Relaxed structures: Si4C3Ge

One point defect at a time was put into Si4C3Ge: Ge-on-C antisite (site 2 of 2); Cu interstitial. The perfect cell has 32 atoms. Its lattice was held, and the atoms relaxed.

A neutral Ge-on-C antisite (site 2 of 2) in Si4C3Ge (Amm2), 32-atom cell, relaxed in r2SCAN (VASP):
{"group": "Imm2", "cell": {"a": 6.661, "b": 12.826, "c": 9.442}, "sites": [["C", "2b", 0, 0.5, 0.5012], ["C", "4d", 0, 0.2515, 0.5006], ["C", "8e", 0.2442, 0.3715, 0.7411], ["C", "8e", 0.2458, 0.3721, 0.2588], ["Ge", "2a", 0, 0, 0.0077], ["Ge", "2a", 0, 0, 0.4984], ["Ge", "2b", 0, 0.5, 0.0044], ["Ge", "4d", 0, 0.2537, 0.0072], ["Si", "4c", 0.2209, 0.5, 0.6349], ["Si", "4c", 0.2487, 0.5, 0.1597], ["Si", "4d", 0, 0.1264, 0.8471], ["Si", "4d", 0, 0.1418, 0.3547], ["Si", "4d", 0, 0.3739, 0.383], ["Si", "4d", 0, 0.3746, 0.8393], ["Si", "8e", 0.2208, 0.2466, 0.6339]]}

A neutral Ge-on-C antisite (site 2 of 2) in Si4C3Ge (Amm2), 32-atom cell, relaxed in PBEsol (GPAW):
{"group": "Imm2", "cell": {"a": 6.704, "b": 12.63, "c": 9.51}, "sites": [["C", "2a", 0, 0, 0.499], ["C", "4d", 0, 0.2489, 0.4999], ["C", "8e", 0.2436, 0.1286, 0.739], ["C", "8e", 0.246, 0.1283, 0.2592], ["Ge", "2a", 0, 0, 0.995], ["Ge", "2b", 0, 0.5, 0.503], ["Ge", "2b", 0, 0.5, 0.9907], ["Ge", "4d", 0, 0.2448, 0.9885], ["Si", "4c", 0.2183, 0, 0.3652], ["Si", "4c", 0.2499, 0, 0.8366], ["Si", "4d", 0, 0.1259, 0.6171], ["Si", "4d", 0, 0.1266, 0.1661], ["Si", "4d", 0, 0.3564, 0.6492], ["Si", "4d", 0, 0.372, 0.1561], ["Si", "8e", 0.2163, 0.2542, 0.3656]]}

A neutral Cu interstitial in Si4C3Ge (Amm2), 32-atom cell, relaxed in r2SCAN (VASP):
33
Lattice="0 -6.6615 0 6.4129 -3.3307 4.721 -6.4129 3.3307 4.721" pbc="T T T"
C 0 -4.744 2.079
C 0 -1.896 2.058
Cu 0 0 2.173
C -3.146 -4.96 2.361
C 3.146 -4.96 2.361
C -3.122 -1.63 2.374
C 3.122 -1.63 2.374
Si -3.132 -3.298 3.236
Si 0 -3.298 3.177
Si 3.132 -3.298 3.236
Si 3.111 -6.631 3.556
Si -3.111 0.03 3.556
Si 0 -6.055 4.268
C 4.733 -6.633 4.61
C -4.733 0.029 4.61
Ge -4.754 -3.309 4.747
Ge 4.754 -3.309 4.747
Ge -1.546 -3.285 4.796
Ge 1.546 -3.285 4.796
C 1.693 -6.619 4.95
C -1.693 0.043 4.95
Si 4.772 -8.066 5.889
Si 4.787 -5.211 5.897
Si -4.772 -1.404 5.889
Si -4.787 1.45 5.897
Si -1.649 -5.084 6.106
Si 1.649 -5.084 6.106
Si -1.63 -1.468 6.08
Si 1.63 -1.468 6.08
C 0 -4.96 7.124
C 0 -1.623 7.105
Si 0 -6.624 7.994
Si 0 -3.3 8.254

A neutral Cu interstitial in Si4C3Ge (Amm2), 32-atom cell, relaxed in PBEsol (GPAW):
33
Lattice="0 -6.7043 0 6.3149 -3.3522 4.7551 -6.3149 3.3522 4.7551" pbc="T T T"
C 0 -4.768 2.048
C 0 -1.875 2.067
Cu 0 -6.684 2.179
C -3.081 -5.012 2.384
C 3.081 -5.012 2.384
C -3.054 -1.626 2.41
C 3.054 -1.626 2.41
Si 0 -3.317 3.131
Si -3.024 -3.325 3.218
Si 3.024 -3.325 3.218
Si 3.041 -6.668 3.571
Si -3.041 0.036 3.571
Si 0 -6.096 4.298
C 4.654 -6.667 4.624
C -4.654 0.038 4.624
Ge -4.633 -3.327 4.785
Ge 4.633 -3.327 4.785
Ge -1.467 -3.323 4.878
Ge 1.467 -3.323 4.878
C 1.673 -6.664 5.006
C -1.673 0.04 5.006
Si 4.685 -8.096 5.904
Si 4.702 -5.252 5.923
Si -4.685 -1.392 5.904
Si -4.702 1.452 5.923
Si -1.607 -1.464 6.15
Si 1.607 -1.464 6.15
Si -1.635 -5.148 6.191
Si 1.635 -5.148 6.191
C 0 -4.995 7.194
C 0 -1.647 7.177
Si 0 -6.676 8.048
Si 0 -3.319 8.309
